Relaxed structures: Mg2Sc2Co

In Mg2Sc2Co, a fraction x of the Co atoms was replaced by Ni. Every composition used one cell of 10 atoms with 2 of these sites, and the atoms and the lattice relaxed.

Mg2Sc2Co (I4/mmm), spin-polarized, relaxed in r2SCAN (our DFT code):
{"group": "I4/mmm", "cell": {"a": 3.198, "c": 19.827}, "sites": [["Co", "2a", 0, 0, 0], ["Mg", "4e", 0, 0, 0.1954], ["Sc", "4e", 0, 0, 0.4238]]}

Mg2Sc2Co (started in I4/mmm), spin-polarized, relaxed in SOGGA11 (VASP):
{"group": "Fmmm", "cell": {"a": 4.558, "b": 4.56, "c": 20.782}, "sites": [["Co", "4a", 0, 0, 0], ["Mg", "8i", 0, 0, 0.1945], ["Sc", "8i", 0, 0, 0.4256]]}

Mg2Sc2Co (I4/mmm), spin-polarized, relaxed in HISS (our DFT code):
{"group": "I4/mmm", "cell": {"a": 3.254, "c": 19.635}, "sites": [["Co", "2a", 0, 0, 0], ["Mg", "4e", 0, 0, 0.1958], ["Sc", "4e", 0, 0, 0.4225]]}

Mg2Sc2Co (I4/mmm), spin-polarized, relaxed in HSE06 (our DFT code):
{"group": "I4/mmm", "cell": {"a": 3.243, "c": 19.642}, "sites": [["Co", "2a", 0, 0, 0], ["Mg", "4e", 0, 0, 0.1956], ["Sc", "4e", 0, 0, 0.4228]]}

Mg4Sc4CoNi (Cmmm), spin-polarized, relaxed in r2SCAN (our DFT code):
{"group": "Cmmm", "cell": {"a": 4.498, "b": 20.027, "c": 4.498}, "sites": [["Co", "2c", 0, 0.5, 0.5], ["Mg", "4i", 0, 0.1956, 0], ["Mg", "4j", 0, 0.3049, 0.5], ["Ni", "2a", 0, 0, 0], ["Sc", "4i", 0, 0.4234, 0], ["Sc", "4j", 0, 0.0765, 0.5]]}

Mg4Sc4CoNi (Cmmm), spin-polarized, relaxed in SOGGA11 (VASP):
{"group": "Cmmm", "cell": {"a": 4.607, "b": 20.379, "c": 4.611}, "sites": [["Co", "2c", 0, 0.5, 0.5], ["Mg", "4i", 0, 0.1948, 0], ["Mg", "4j", 0, 0.3051, 0.5], ["Ni", "2a", 0, 0, 0], ["Sc", "4i", 0, 0.4244, 0], ["Sc", "4j", 0, 0.0755, 0.5]]}

Mg4Sc4CoNi (Cmmm), spin-polarized, relaxed in HISS (our DFT code):
{"group": "Cmmm", "cell": {"a": 4.591, "b": 19.664, "c": 4.587}, "sites": [["Co", "2c", 0, 0.5, 0.5], ["Mg", "4i", 0, 0.197, 0], ["Mg", "4j", 0, 0.3042, 0.5], ["Ni", "2a", 0, 0, 0], ["Sc", "4i", 0, 0.4216, 0], ["Sc", "4j", 0, 0.0781, 0.5]]}

Mg4Sc4CoNi (Cmmm), spin-polarized, relaxed in HSE06 (our DFT code):
{"group": "Cmmm", "cell": {"a": 4.565, "b": 19.765, "c": 4.561}, "sites": [["Co", "2c", 0, 0.5, 0.5], ["Mg", "4i", 0, 0.1965, 0], ["Mg", "4j", 0, 0.3044, 0.5], ["Ni", "2a", 0, 0, 0], ["Sc", "4i", 0, 0.4219, 0], ["Sc", "4j", 0, 0.0778, 0.5]]}

Mg2Sc2Ni (Fmmm), relaxed in r2SCAN (our DFT code):
{"group": "Fmmm", "cell": {"a": 4.491, "b": 4.492, "c": 19.991}, "sites": [["Mg", "8i", 0, 0, 0.1951], ["Ni", "4a", 0, 0, 0], ["Sc", "8i", 0, 0, 0.4239]]}

Mg2Sc2Ni (Fmmm), relaxed in SOGGA11 (VASP):
{"group": "Fmmm", "cell": {"a": 4.629, "b": 4.633, "c": 20.362}, "sites": [["Mg", "8i", 0, 0, 0.1949], ["Ni", "4a", 0, 0, 0], ["Sc", "8i", 0, 0, 0.4236]]}

Mg2Sc2Ni (Fmmm), relaxed in HISS (our DFT code):
{"group": "Fmmm", "cell": {"a": 4.491, "b": 4.492, "c": 20.136}, "sites": [["Mg", "8i", 0, 0, 0.1947], ["Ni", "4a", 0, 0, 0], ["Sc", "8i", 0, 0, 0.4245]]}

Mg2Sc2Ni (Fmmm), relaxed in HSE06 (our DFT code):
{"group": "Fmmm", "cell": {"a": 4.5, "b": 4.501, "c": 20.042}, "sites": [["Mg", "8i", 0, 0, 0.1949], ["Ni", "4a", 0, 0, 0], ["Sc", "8i", 0, 0, 0.4241]]}
